Relaxed structures: Si2CGe

Biaxial strain was applied to Si2CGe in the (0001) plane. Positive strain is tensile. Indices refer to the conventional cell of the ordered crystal (R3m). The atoms and the rest of the lattice relaxed, so that the only stress is the imposed one.

Si2CGe (R3m), +1.5% biaxial strain in the (0001) plane, relaxed in PBE (GPAW):
{"group": "R3m", "cell": {"a": 3.611, "c": 17.673}, "sites": [["C", "3a", 0, 0, 0.2542], ["Ge", "3a", 0, 0, 0.8854], ["Si", "3a", 0, 0, 0.3623], ["Si", "3a", 0, 0, 0.7482]]}

Si2CGe (R3m), +3% biaxial strain in the (0001) plane, relaxed in PBE (GPAW):
{"group": "R3m", "cell": {"a": 3.664, "c": 17.59}, "sites": [["C", "3a", 0, 0, 0.2542], ["Ge", "3a", 0, 0, 0.8854], ["Si", "3a", 0, 0, 0.3629], ["Si", "3a", 0, 0, 0.7475]]}

Si2CGe (R3m), +4.5% biaxial strain in the (0001) plane, relaxed in PBE (GPAW):
{"group": "R3m", "cell": {"a": 3.718, "c": 17.511}, "sites": [["C", "3a", 0, 0, 0.2543], ["Ge", "3a", 0, 0, 0.8855], ["Si", "3a", 0, 0, 0.3634], ["Si", "3a", 0, 0, 0.7468]]}

Si2CGe (R3m), +4.5% biaxial strain in the (0001) plane, other dimensions held, relaxed in PBE (GPAW):
{"group": "R3m", "cell": {"a": 3.718, "c": 17.765}, "sites": [["C", "3a", 0, 0, 0.2548], ["Ge", "3a", 0, 0, 0.8854], ["Si", "3a", 0, 0, 0.363], ["Si", "3a", 0, 0, 0.7469]]}
